Relaxed structures: C20H12N4S4

In C20H12N4S4, every N atom was replaced by P, As or Sb. Each began in the structure of C20H12N4S4, and the atoms and the lattice relaxed within its symmetry.

C20H12N4S4 (C2/c), relaxed in vdW-DF2 (VASP):
{"group": "C2/c", "cell": {"a": 12.084, "b": 8.576, "c": 18.484, "beta": 105.41}, "sites": [["C", "8f", 0.0161, 0.3388, 0.0696], ["C", "8f", 0.0337, 0.4868, 0.0372], ["C", "8f", 0.0634, 0.2232, 0.4727], ["C", "8f", 0.1123, 0.3998, 0.5776], ["C", "8f", 0.1291, 0.2536, 0.5493], ["C", "8f", 0.1399, 0.2481, 0.8718], ["C", "8f", 0.1604, 0.4945, 0.7988], ["C", "8f", 0.1845, 0.4103, 0.8646], ["C", "8f", 0.2066, 0.1385, 0.5944], ["C", "8f", 0.2402, 0.007, 0.0748], ["H", "8f", 0.0749, 0.2141, 0.8207], ["H", "8f", 0.1016, 0.2393, 0.919], ["H", "8f", 0.1052, 0.4627, 0.7448], ["H", "8f", 0.1609, 0.4312, 0.6339], ["H", "8f", 0.2097, 0.1626, 0.8812], ["H", "8f", 0.2113, 0.0529, 0.0184], ["N", "8f", 0.0681, 0.093, 0.4325], ["N", "8f", 0.0683, 0.2939, 0.1404], ["S", "8f", 0.0202, 0.1186, 0.1509], ["S", "8f", 0.23, 0.3268, 0.309]]}

C20H12N4S4 (C2/c), relaxed in r2SCAN+D3(BJ)-ATM (our DFT code):
{"group": "C2/c", "cell": {"a": 11.743, "b": 8.533, "c": 18.216, "beta": 104.98}, "sites": [["C", "8f", 0.0173, 0.3396, 0.0699], ["C", "8f", 0.0344, 0.4872, 0.0373], ["C", "8f", 0.0625, 0.2238, 0.4721], ["C", "8f", 0.1139, 0.3993, 0.5775], ["C", "8f", 0.1298, 0.2533, 0.5487], ["C", "8f", 0.1386, 0.2476, 0.8726], ["C", "8f", 0.1596, 0.494, 0.7995], ["C", "8f", 0.1837, 0.409, 0.8656], ["C", "8f", 0.2075, 0.1375, 0.5936], ["C", "8f", 0.2404, 0.0084, 0.0735], ["H", "8f", 0.0727, 0.2133, 0.821], ["H", "8f", 0.0985, 0.2384, 0.9201], ["H", "8f", 0.1038, 0.4624, 0.7447], ["H", "8f", 0.1639, 0.4302, 0.6344], ["H", "8f", 0.2102, 0.1622, 0.8821], ["H", "8f", 0.2105, 0.0536, 0.0164], ["N", "8f", 0.0656, 0.0935, 0.4315], ["N", "8f", 0.0709, 0.2943, 0.1408], ["S", "8f", 0.0237, 0.1205, 0.1508], ["S", "8f", 0.2289, 0.3283, 0.3104]]}

C20H12As4S4 (C2/c), relaxed in rVV10 (our DFT code) (doubtful: two programs disagree under rVV10):
{"group": "C2/c", "cell": {"a": 11.641, "b": 9.382, "c": 20.06, "beta": 99.93}, "sites": [["As", "8f", 0.1314, 0.1695, 0.4045], ["As", "8f", 0.2294, 0.131, 0.8317], ["C", "8f", 0.0243, 0.4647, 0.9094], ["C", "8f", 0.033, 0.3209, 0.599], ["C", "8f", 0.063, 0.2377, 0.5453], ["C", "8f", 0.0651, 0.2537, 0.6606], ["C", "8f", 0.1182, 0.1091, 0.5648], ["C", "8f", 0.1607, 0.0079, 0.027], ["C", "8f", 0.1746, 0.0001, 0.9563], ["C", "8f", 0.1905, 0.135, 0.0615], ["C", "8f", 0.2201, 0.1207, 0.9261], ["C", "8f", 0.2419, 0.2535, 0.0342], ["H", "8f", 0.0386, 0.272, 0.493], ["H", "8f", 0.0416, 0.4497, 0.0973], ["H", "8f", 0.0563, 0.2924, 0.7104], ["H", "8f", 0.0777, 0.4771, 0.9598], ["H", "8f", 0.0809, 0.4824, 0.8717], ["H", "8f", 0.1738, 0.1437, 0.1132], ["S", "8f", 0.1322, 0.0928, 0.6531], ["S", "8f", 0.1676, 0.0879, 0.3074]]}

C20H12As4S4 (C2/c), relaxed in vdW-DF2 (VASP):
{"group": "C2/c", "cell": {"a": 12.308, "b": 9.465, "c": 20.452, "beta": 99.67}, "sites": [["As", "8f", 0.1343, 0.1669, 0.4048], ["As", "8f", 0.2333, 0.1318, 0.8336], ["C", "8f", 0.0236, 0.4538, 0.9128], ["C", "8f", 0.0333, 0.3119, 0.5964], ["C", "8f", 0.0629, 0.2291, 0.5436], ["C", "8f", 0.0658, 0.248, 0.657], ["C", "8f", 0.1185, 0.1041, 0.5629], ["C", "8f", 0.1619, 0.011, 0.0259], ["C", "8f", 0.1765, 0.0028, 0.9564], ["C", "8f", 0.1914, 0.1365, 0.0598], ["C", "8f", 0.2217, 0.1218, 0.9272], ["C", "8f", 0.2418, 0.2536, 0.0335], ["H", "8f", 0.0371, 0.4602, 0.092], ["H", "8f", 0.0383, 0.2614, 0.4926], ["H", "8f", 0.0561, 0.2868, 0.7054], ["H", "8f", 0.0751, 0.4627, 0.9616], ["H", "8f", 0.0759, 0.4716, 0.8753], ["H", "8f", 0.1745, 0.1456, 0.11], ["S", "8f", 0.1333, 0.0901, 0.6504], ["S", "8f", 0.1702, 0.0858, 0.3085]]}

C20H12As4S4 (C2/c), relaxed in r2SCAN+D3(BJ)-ATM (our DFT code):
{"group": "C2/c", "cell": {"a": 11.849, "b": 9.36, "c": 20.302, "beta": 101.74}, "sites": [["As", "8f", 0.1302, 0.1666, 0.4062], ["As", "8f", 0.2231, 0.1285, 0.835], ["C", "8f", 0.0204, 0.4584, 0.9121], ["C", "8f", 0.0374, 0.316, 0.5969], ["C", "8f", 0.0645, 0.233, 0.5439], ["C", "8f", 0.0734, 0.2502, 0.6579], ["C", "8f", 0.1212, 0.1062, 0.5637], ["C", "8f", 0.1627, 0.0096, 0.0266], ["C", "8f", 0.1734, 0.0009, 0.9569], ["C", "8f", 0.1942, 0.136, 0.0606], ["C", "8f", 0.2171, 0.1209, 0.9271], ["C", "8f", 0.2437, 0.2535, 0.0337], ["H", "8f", 0.0375, 0.2662, 0.4922], ["H", "8f", 0.0435, 0.4557, 0.0925], ["H", "8f", 0.0662, 0.2885, 0.7069], ["H", "8f", 0.0716, 0.4773, 0.874], ["H", "8f", 0.0773, 0.468, 0.9614], ["H", "8f", 0.1801, 0.145, 0.1116], ["S", "8f", 0.1404, 0.0917, 0.6508], ["S", "8f", 0.1616, 0.0866, 0.3117]]}

C20H12As4S4 (C2/c), relaxed in HSE06+D3(BJ) (our DFT code):
{"group": "C2/c", "cell": {"a": 11.636, "b": 9.308, "c": 20.064, "beta": 100.96}, "sites": [["As", "8f", 0.1282, 0.1663, 0.405], ["As", "8f", 0.2229, 0.1302, 0.8334], ["C", "8f", 0.02, 0.4641, 0.9101], ["C", "8f", 0.0375, 0.3207, 0.5986], ["C", "8f", 0.0649, 0.2368, 0.5449], ["C", "8f", 0.0728, 0.2542, 0.6598], ["C", "8f", 0.1212, 0.1093, 0.5647], ["C", "8f", 0.1625, 0.008, 0.027], ["C", "8f", 0.173, 0.0004, 0.9563], ["C", "8f", 0.194, 0.134, 0.0614], ["C", "8f", 0.2169, 0.1214, 0.9262], ["C", "8f", 0.2437, 0.253, 0.034], ["H", "8f", 0.0383, 0.2704, 0.4928], ["H", "8f", 0.0455, 0.4506, 0.0938], ["H", "8f", 0.0657, 0.2928, 0.7095], ["H", "8f", 0.0716, 0.4842, 0.8711], ["H", "8f", 0.0779, 0.4739, 0.9593], ["H", "8f", 0.1805, 0.1418, 0.1132], ["S", "8f", 0.1397, 0.0945, 0.6522], ["S", "8f", 0.1596, 0.0847, 0.3099]]}
